Relaxed structures: MnZn3

In MnZn3, every Zn atom was replaced by Al, Co or Pt. Each began in the structure of MnZn3, and the atoms and the lattice relaxed within its symmetry.

MnZn3 (Pm-3m), spin-polarized, not the ground state, relaxed in BLYP (SIESTA):
{"group": "Pm-3m", "cell": {"a": 3.834}, "sites": [["Mn", "1a", 0, 0, 0], ["Zn", "3c", 0, 0.5, 0.5]]}

MnAl3 (Pm-3m), spin-polarized, relaxed in LDA (GPAW):
{"group": "Pm-3m", "cell": {"a": 3.777}, "sites": [["Al", "3c", 0, 0.5, 0.5], ["Mn", "1a", 0, 0, 0]]}

MnAl3 (Pm-3m), spin-polarized, relaxed in BLYP (SIESTA):
{"group": "Pm-3m", "cell": {"a": 3.911}, "sites": [["Al", "3c", 0, 0.5, 0.5], ["Mn", "1a", 0, 0, 0]]}

MnCo3 (Pm-3m), held on the lattice of MnZn3, spin-polarized, relaxed in PBEsol (VASP):
{"group": "Pm-3m", "cell": {"a": 3.736}, "sites": [["Co", "3c", 0, 0.5, 0.5], ["Mn", "1a", 0, 0, 0]]}

MnCo3 (Pm-3m), held on the lattice of MnZn3, spin-polarized, relaxed in LDA (GPAW):
{"group": "Pm-3m", "cell": {"a": 3.653}, "sites": [["Co", "3c", 0, 0.5, 0.5], ["Mn", "1a", 0, 0, 0]]}

MnCo3 (Pm-3m), held on the lattice of MnZn3, spin-polarized, relaxed in BLYP (SIESTA):
{"group": "Pm-3m", "cell": {"a": 3.834}, "sites": [["Co", "3c", 0, 0.5, 0.5], ["Mn", "1a", 0, 0, 0]]}
